Relaxed structures: Mg2V2O7

Biaxial strain was applied to Mg2V2O7 in the (100) plane. Positive strain is tensile. Indices refer to the conventional cell of the ordered crystal (C2/m). The atoms and the rest of the lattice relaxed, so that the only stress is the imposed one.

Mg2V2O7 (C2/m), relaxed in LDA (CP2K):
{"group": "C2/m", "cell": {"a": 6.293, "b": 8.598, "c": 4.902, "beta": 101.77}, "sites": [["Mg", "4g", 0, 0.3129, 0], ["O", "2c", 0, 0, 0.5], ["O", "4i", 0.0787, 0.5, 0.2766], ["O", "8j", 0.2319, 0.1657, 0.2078], ["V", "4i", 0.2485, 0, 0.3969]]}

Mg2V2O7 (C2/m), -0.5% biaxial strain in the (100) plane, relaxed in r2SCAN (our DFT code):
{"group": "C2/m", "cell": {"a": 6.415, "b": 8.567, "c": 4.916, "beta": 102.42}, "sites": [["Mg", "4g", 0, 0.3143, 0], ["O", "2c", 0, 0, 0.5], ["O", "4i", 0.0824, 0.5, 0.2768], ["O", "8j", 0.2312, 0.1656, 0.2072], ["V", "4i", 0.2443, 0, 0.398]]}

Mg2V2O7 (C2/m), -0.5% biaxial strain in the (100) plane, relaxed in PBEsol (our DFT code):
{"group": "C2/m", "cell": {"a": 6.371, "b": 8.601, "c": 4.922, "beta": 102.08}, "sites": [["Mg", "4g", 0, 0.3144, 0], ["O", "2c", 0, 0, 0.5], ["O", "4i", 0.0809, 0.5, 0.2771], ["O", "8j", 0.2308, 0.1655, 0.2068], ["V", "4i", 0.2461, 0, 0.397]]}

Mg2V2O7 (C2/m), -0.5% biaxial strain in the (100) plane, relaxed in LDA (CP2K):
{"group": "C2/m", "cell": {"a": 6.32, "b": 8.555, "c": 4.877, "beta": 101.62}, "sites": [["Mg", "4g", 0, 0.3125, 0], ["O", "2c", 0, 0, 0.5], ["O", "4i", 0.0791, 0.5, 0.2757], ["O", "8j", 0.2329, 0.1664, 0.2088], ["V", "4i", 0.2482, 0, 0.3984]]}

Mg2V2O7 (C2/m), -1% biaxial strain in the (100) plane, relaxed in r2SCAN (our DFT code):
{"group": "C2/m", "cell": {"a": 6.451, "b": 8.524, "c": 4.891, "beta": 102.36}, "sites": [["Mg", "4g", 0, 0.3135, 0], ["O", "2c", 0, 0, 0.5], ["O", "4i", 0.0832, 0.5, 0.2758], ["O", "8j", 0.2322, 0.1661, 0.2081], ["V", "4i", 0.2436, 0, 0.3997]]}

Mg2V2O7 (C2/m), -1% biaxial strain in the (100) plane, relaxed in PBEsol (our DFT code):
{"group": "C2/m", "cell": {"a": 6.404, "b": 8.558, "c": 4.897, "beta": 101.97}, "sites": [["Mg", "4g", 0, 0.3136, 0], ["O", "2c", 0, 0, 0.5], ["O", "4i", 0.0815, 0.5, 0.2761], ["O", "8j", 0.2318, 0.1661, 0.2078], ["V", "4i", 0.2456, 0, 0.3987]]}

Mg2V2O7 (C2/m), -1% biaxial strain in the (100) plane, relaxed in LDA (CP2K):
{"group": "C2/m", "cell": {"a": 6.351, "b": 8.512, "c": 4.853, "beta": 101.5}, "sites": [["Mg", "4g", 0, 0.312, 0], ["O", "2c", 0, 0, 0.5], ["O", "4i", 0.0796, 0.5, 0.2747], ["O", "8j", 0.2338, 0.1671, 0.2097], ["V", "4i", 0.2478, 0, 0.4]]}

Mg2V2O7 (C2/m), -1.5% biaxial strain in the (100) plane, relaxed in r2SCAN (our DFT code):
{"group": "C2/m", "cell": {"a": 6.489, "b": 8.481, "c": 4.866, "beta": 102.3}, "sites": [["Mg", "4g", 0, 0.3128, 0], ["O", "2c", 0, 0, 0.5], ["O", "4i", 0.084, 0.5, 0.2748], ["O", "8j", 0.2331, 0.1667, 0.2089], ["V", "4i", 0.2429, 0, 0.4014]]}

Mg2V2O7 (C2/m), -1.5% biaxial strain in the (100) plane, relaxed in PBEsol (our DFT code):
{"group": "C2/m", "cell": {"a": 6.439, "b": 8.515, "c": 4.872, "beta": 101.87}, "sites": [["Mg", "4g", 0, 0.3128, 0], ["O", "2c", 0, 0, 0.5], ["O", "4i", 0.0823, 0.5, 0.2751], ["O", "8j", 0.2329, 0.1667, 0.2087], ["V", "4i", 0.245, 0, 0.4004]]}

Mg2V2O7 (C2/m), -1.5% biaxial strain in the (100) plane, relaxed in r2SCAN+D3(BJ) (our DFT code):
{"group": "C2/m", "cell": {"a": 6.45, "b": 8.444, "c": 4.855, "beta": 102.02}, "sites": [["Mg", "4g", 0, 0.3123, 0], ["O", "2c", 0, 0, 0.5], ["O", "4i", 0.0829, 0.5, 0.2741], ["O", "8j", 0.2337, 0.1677, 0.2096], ["V", "4i", 0.2445, 0, 0.4015]]}

Mg2V2O7 (C2/m), -1.5% biaxial strain in the (100) plane, relaxed in LDA (CP2K):
{"group": "C2/m", "cell": {"a": 6.382, "b": 8.469, "c": 4.828, "beta": 101.32}, "sites": [["Mg", "4g", 0, 0.311, 0], ["O", "2c", 0, 0, 0.5], ["O", "4i", 0.0803, 0.5, 0.2736], ["O", "8j", 0.2349, 0.1678, 0.2109], ["V", "4i", 0.2475, 0, 0.4018]]}

Mg2V2O7 (C2/m), -1.5% biaxial strain in the (100) plane, other dimensions held, relaxed in r2SCAN (our DFT code):
{"group": "C2/m", "cell": {"a": 6.374, "b": 8.481, "c": 4.866, "beta": 102.3}, "sites": [["Mg", "4g", 0, 0.3132, 0], ["O", "2c", 0, 0, 0.5], ["O", "4i", 0.0809, 0.5, 0.2745], ["O", "8j", 0.2324, 0.1676, 0.2084], ["V", "4i", 0.2457, 0, 0.3987]]}

Mg2V2O7 (C2/m), -1.5% biaxial strain in the (100) plane, other dimensions held, relaxed in PBEsol (our DFT code):
{"group": "C2/m", "cell": {"a": 6.334, "b": 8.515, "c": 4.873, "beta": 102.0}, "sites": [["Mg", "4g", 0, 0.3134, 0], ["O", "2c", 0, 0, 0.5], ["O", "4i", 0.0796, 0.5, 0.2747], ["O", "8j", 0.2321, 0.1675, 0.2083], ["V", "4i", 0.2473, 0, 0.3978]]}

Mg2V2O7 (C2/m), -1.5% biaxial strain in the (100) plane, other dimensions held, relaxed in LDA (CP2K):
{"group": "C2/m", "cell": {"a": 6.289, "b": 8.469, "c": 4.828, "beta": 101.6}, "sites": [["Mg", "4g", 0, 0.3122, 0], ["O", "2c", 0, 0, 0.5], ["O", "4i", 0.0779, 0.5, 0.2734], ["O", "8j", 0.2338, 0.1685, 0.2102], ["V", "4i", 0.2491, 0, 0.399]]}
